Relaxed structures: AgAl

One point defect at a time was put into AgAl: Ag-on-Al antisite; Ag vacancy. The perfect cell has 36 atoms. Its lattice was held, and the atoms relaxed.

A neutral Ag-on-Al antisite in AgAl (P-6m2), 36-atom cell, relaxed in PBE (VASP):
{"group": "P-6m2", "cell": {"a": 8.934, "c": 8.817}, "sites": [["Ag", "1a", 0, 0, 0], ["Ag", "6n", 0.222, 0.4439, 0.2484], ["Ag", "6n", 0.2269, 0.1134, 0.2582], ["Ag", "6n", 0.5553, 0.1106, 0.2481], ["Al", "1b", 0, 0, 0.5], ["Al", "1c", "1/3", "2/3", 0], ["Al", "1d", "1/3", "2/3", 0.5], ["Al", "1e", "2/3", "1/3", 0], ["Al", "1f", "2/3", "1/3", 0.5], ["Al", "6l", 0.3283, 0.002, 0], ["Al", "6m", 0.0011, 0.3364, 0.5]]}

A neutral Ag vacancy in AgAl (P-6m2), 36-atom cell, relaxed in PBE (VASP):
{"group": "P-6m2", "cell": {"a": 8.934, "c": 8.817}, "sites": [["Ag", "1a", 0, 0, 0], ["Ag", "1b", 0, 0, 0.5], ["Ag", "1c", "1/3", "2/3", 0], ["Ag", "1d", "1/3", "2/3", 0.5], ["Ag", "1f", "2/3", "1/3", 0.5], ["Ag", "6l", 0.3369, 0.0041, 0], ["Ag", "6m", 0.3343, 0.0023, 0.5], ["Al", "6n", 0.1075, 0.5537, 0.2489], ["Al", "6n", 0.112, 0.224, 0.2501], ["Al", "6n", 0.4525, 0.2262, 0.2425]]}
